Computed properties of Mg4SnSe2STe2 (Pm)

Mg4SnSe2STe2 was modelled from Cd4SnS3Te2 (R3m; itself made from SnGe4SeTe4 by substitution) by replacing Cd by Mg, then replacing 66.7% of the S by Se in an ordered pattern.

The geometry is from r2SCAN (VASP, 450 eV cutoff) under symmetry constraints. Single-point runs followed with the hybrid HSE06 (VASP).

Computing times, on virtual CPUs of a shared Intel Xeon server
Method | k-points | One run
r2SCAN (VASP) | 6×3×2 | not given
SCAN (GPAW) | 6×3×2 | 9.2 min on 8 CPUs
HSE06 (VASP) | 3×2×1 | not given
HSE03 (VASP) | 3×2×1 | not given
One run is the wall time to compute the 20-atom cell from scratch, at fixed geometry with those k-points, plus any analysis of its bands, orbitals and charges, which differs between methods.

Spin-orbit coupling is left out of the properties listed below, though the crystal holds Te. The formation energy's elemental references include the S8 molecule. Optical values are for the mean permittivity over polarisations, from direct transitions, broadened by 0.1 eV or more, and lack excitons, local fields and phonons. They have a k-mesh of their own (8×4×4), which can leave them a few per cent off. For HSE06 they come from the transitions of r2SCAN, all moved by the difference between the direct gaps, which can jump by a few tenths of an eV where that gap changes its k-point or its bands. The onset of absorption is not the band gap. In tests on known crystals, it was typically 23% too low in PBEsol and 8% too low in r2SCAN, but 9% too high with the hybrid HSE06.

The crystal is monoclinic (Pm). Its primitive cell in POSCAR format:
Mg4SnSe2STe2
1.0
-2.0165 -3.4926 0
-6.0455 3.4904 0.0031
2.0216 -1.1672 -16.6984
Se S Mg Sn Te
4 2 8 2 4
Direct
0 0.8921 0.6747
0 0.4996 0.4959
0 0.7022 0.1035
0.5 0.2002 0.1057
0.5 0.391 0.6703
0.5 0.0022 0.4972
0 0.2045 0.591
0.5 0.688 0.5901
0 0.8177 0.4141
0.5 0.2909 0.4102
0.5 0.8968 0.2
0 0.4038 0.2018
0 0.0053 0.0157
0.5 0.504 0.0165
0.5 0.0997 0.7879
0 0.5882 0.7828
0 0.0998 0.302
0.5 0.6027 0.3039
0 0.3036 0.9113
0.5 0.8008 0.9045

Band gap (eV): r2SCAN gives 0.84, HSE06 gives 0.98
Formation energy (eV/atom): r2SCAN gives −1.051
Volume per atom (Å³): r2SCAN gives 23.50
Onset of strong absorption (10 per μm), in eV: r2SCAN gives 2.25, HSE06 gives 2.40

In r2SCAN the gap is indirect; the valence edge is mainly Te p, Se p and Sn s; the conduction edge is mainly Mg s and Sn p. PBEsol in the program VASP disagrees on the band gap, giving 0.42 eV. WC in the program ABINIT disagrees on the band gap, giving 0.49 eV. mBJ in the program VASP has no result, as it failed a test of convergence.

Its r2SCAN energy of mixing from Mg4SnS3Te2 and Mg4SnSe3Te2 in the R3m structure is +4 meV/atom.